Relaxed structures: MnPtNi2

Biaxial strain was applied to MnPtNi2 in the (010) plane. Positive strain is tensile. The atoms and the rest of the lattice relaxed, so that the only stress is the imposed one.

MnPtNi2 (Pmm2), -0.8% biaxial strain in the (010) plane, spin-polarized, relaxed in PBE:
{"group": "Pmm2", "cell": {"a": 3.651, "b": 3.771, "c": 7.326}, "sites": [["Mn", "1a", 0, 0, 0.5102], ["Mn", "1a", 0, 0, 0.9902], ["Ni", "1b", 0, 0.5, 0.2601], ["Ni", "1b", 0, 0.5, 0.739], ["Ni", "1c", 0.5, 0, 0.7409], ["Ni", "1d", 0.5, 0.5, 0.5083], ["Pt", "1c", 0.5, 0, 0.2614], ["Pt", "1d", 0.5, 0.5, 0.9899]]}

MnPtNi2 (Pmm2), -1.6% biaxial strain in the (010) plane, spin-polarized, relaxed in PBE:
{"group": "Pmm2", "cell": {"a": 3.622, "b": 3.802, "c": 7.267}, "sites": [["Mn", "1a", 0, 0, 0.5107], ["Mn", "1a", 0, 0, 0.9896], ["Ni", "1b", 0, 0.5, 0.2608], ["Ni", "1b", 0, 0.5, 0.7383], ["Ni", "1c", 0.5, 0, 0.7412], ["Ni", "1d", 0.5, 0.5, 0.508], ["Pt", "1c", 0.5, 0, 0.2612], ["Pt", "1d", 0.5, 0.5, 0.9902]]}

MnPtNi2 (Pmm2), -2.4% biaxial strain in the (010) plane, spin-polarized, relaxed in PBE:
{"group": "Pmm2", "cell": {"a": 3.592, "b": 3.833, "c": 7.208}, "sites": [["Mn", "1a", 0, 0, 0.5113], ["Mn", "1a", 0, 0, 0.989], ["Ni", "1b", 0, 0.5, 0.2614], ["Ni", "1b", 0, 0.5, 0.7377], ["Ni", "1c", 0.5, 0, 0.7415], ["Ni", "1d", 0.5, 0.5, 0.5077], ["Pt", "1c", 0.5, 0, 0.2609], ["Pt", "1d", 0.5, 0.5, 0.9904]]}

MnPtNi2 (Pmm2), -2.4% biaxial strain in the (010) plane, other dimensions held, spin-polarized, relaxed in PBE:
{"group": "Pmm2", "cell": {"a": 3.592, "b": 3.739, "c": 7.208}, "sites": [["Mn", "1a", 0, 0, 0.5109], ["Mn", "1a", 0, 0, 0.9894], ["Ni", "1b", 0, 0.5, 0.2609], ["Ni", "1b", 0, 0.5, 0.7383], ["Ni", "1c", 0.5, 0, 0.7406], ["Ni", "1d", 0.5, 0.5, 0.5085], ["Pt", "1c", 0.5, 0, 0.2615], ["Pt", "1d", 0.5, 0.5, 0.9899]]}
